Relaxed structures: Mg5Au3

In Mg5Au3, every Au atom was replaced by Zn, Ag or Pt. Each began in the structure of Mg5Au3, and the atoms and the lattice relaxed within its symmetry.

Mg5Au3 (Cmmm), relaxed in PBEsol (VASP):
{"group": "Cmmm", "cell": {"a": 6.889, "b": 9.269, "c": 4.524}, "sites": [["Au", "2b", 0, 0.5, 0], ["Au", "4j", 0, 0.2139, 0.5], ["Mg", "2a", 0, 0, 0], ["Mg", "4e", 0.25, 0.25, 0], ["Mg", "4h", 0.2174, 0.5, 0.5]]}

Mg5Au3 (Cmmm), relaxed in optPBE-vdW (VASP):
{"group": "Cmmm", "cell": {"a": 6.953, "b": 9.53, "c": 4.568}, "sites": [["Au", "2b", 0, 0.5, 0], ["Au", "4j", 0, 0.205, 0.5], ["Mg", "2a", 0, 0, 0], ["Mg", "4e", 0.25, 0.25, 0], ["Mg", "4h", 0.2152, 0.5, 0.5]]}

Mg5Zn3 (Cmmm), unstable to distortion according to a learned potential, relaxed in PBEsol (VASP):
{"group": "Cmmm", "cell": {"a": 7.36, "b": 9.045, "c": 4.452}, "sites": [["Mg", "2a", 0, 0, 0], ["Mg", "4e", 0.25, 0.25, 0], ["Mg", "4h", 0.2164, 0.5, 0.5], ["Zn", "2b", 0, 0.5, 0], ["Zn", "4j", 0, 0.2247, 0.5]]}

Mg5Zn3 (Cmmm), unstable to distortion according to a learned potential, relaxed in optPBE-vdW (VASP):
{"group": "Cmmm", "cell": {"a": 7.506, "b": 9.163, "c": 4.5}, "sites": [["Mg", "2a", 0, 0, 0], ["Mg", "4e", 0.25, 0.25, 0], ["Mg", "4h", 0.2145, 0.5, 0.5], ["Zn", "2b", 0, 0.5, 0], ["Zn", "4j", 0, 0.2192, 0.5]]}

Mg5Ag3 (Cmmm), relaxed in PBEsol (VASP):
{"group": "Cmmm", "cell": {"a": 6.741, "b": 9.398, "c": 4.678}, "sites": [["Ag", "2b", 0, 0.5, 0], ["Ag", "4j", 0, 0.2336, 0.5], ["Mg", "2a", 0, 0, 0], ["Mg", "4e", 0.25, 0.25, 0], ["Mg", "4h", 0.2279, 0.5, 0.5]]}

Mg5Ag3 (Cmmm), relaxed in optPBE-vdW (VASP):
{"group": "Cmmm", "cell": {"a": 6.889, "b": 9.504, "c": 4.721}, "sites": [["Ag", "2b", 0, 0.5, 0], ["Ag", "4j", 0, 0.2284, 0.5], ["Mg", "2a", 0, 0, 0], ["Mg", "4e", 0.25, 0.25, 0], ["Mg", "4h", 0.2253, 0.5, 0.5]]}

Mg5Pt3 (Cmmm), relaxed in PBEsol (VASP):
{"group": "Cmmm", "cell": {"a": 7.187, "b": 8.528, "c": 4.273}, "sites": [["Mg", "2a", 0, 0, 0], ["Mg", "4e", 0.25, 0.25, 0], ["Mg", "4h", 0.2182, 0.5, 0.5], ["Pt", "2b", 0, 0.5, 0], ["Pt", "4j", 0, 0.2266, 0.5]]}

Mg5Pt3 (Cmmm), relaxed in optPBE-vdW (VASP):
{"group": "Cmmm", "cell": {"a": 7.139, "b": 8.762, "c": 4.347}, "sites": [["Mg", "2a", 0, 0, 0], ["Mg", "4e", 0.25, 0.25, 0], ["Mg", "4h", 0.2165, 0.5, 0.5], ["Pt", "2b", 0, 0.5, 0], ["Pt", "4j", 0, 0.2206, 0.5]]}

Mg5Zn3 (Cmmm), held on the lattice of Mg5Au3, relaxed in r2SCAN (VASP):
{"group": "Cmmm", "cell": {"a": 6.842, "b": 9.369, "c": 4.544}, "sites": [["Mg", "2a", 0, 0, 0], ["Mg", "4e", 0.25, 0.25, 0], ["Mg", "4h", 0.2216, 0.5, 0.5], ["Zn", "2b", 0, 0.5, 0], ["Zn", "4j", 0, 0.2278, 0.5]]}

Mg5Zn3 (Cmmm), held on the lattice of Mg5Au3, relaxed in PBEsol (VASP):
{"group": "Cmmm", "cell": {"a": 6.887, "b": 9.27, "c": 4.524}, "sites": [["Mg", "2a", 0, 0, 0], ["Mg", "4e", 0.25, 0.25, 0], ["Mg", "4h", 0.2207, 0.5, 0.5], ["Zn", "2b", 0, 0.5, 0], ["Zn", "4j", 0, 0.2282, 0.5]]}

Mg5Zn3 (Cmmm), held on the lattice of Mg5Au3, relaxed in optPBE-vdW (VASP):
{"group": "Cmmm", "cell": {"a": 6.954, "b": 9.529, "c": 4.568}, "sites": [["Mg", "2a", 0, 0, 0], ["Mg", "4e", 0.25, 0.25, 0], ["Mg", "4h", 0.2188, 0.5, 0.5], ["Zn", "2b", 0, 0.5, 0], ["Zn", "4j", 0, 0.2225, 0.5]]}
